Relaxed structures: CaS

In CaS, a fraction x of the S atoms was replaced by Se. Every composition used one cell of 8 atoms with 4 of these sites, and the atoms and the lattice relaxed.

Ca4SeS3 (Pm-3m), relaxed in PBEsol (Quantum ESPRESSO):
{"group": "Pm-3m", "cell": {"a": 5.693}, "sites": [["Ca", "1a", 0, 0, 0], ["Ca", "3c", 0, 0.5, 0.5], ["S", "3d", 0, 0, 0.5], ["Se", "1b", 0.5, 0.5, 0.5]]}

Ca2SeS (P4/mmm), relaxed in PBEsol (Quantum ESPRESSO):
{"group": "P4/mmm", "cell": {"a": 4.066, "c": 5.751}, "sites": [["Ca", "1a", 0, 0, 0], ["Ca", "1d", 0.5, 0.5, 0.5], ["S", "1c", 0.5, 0.5, 0], ["Se", "1b", 0, 0, 0.5]]}
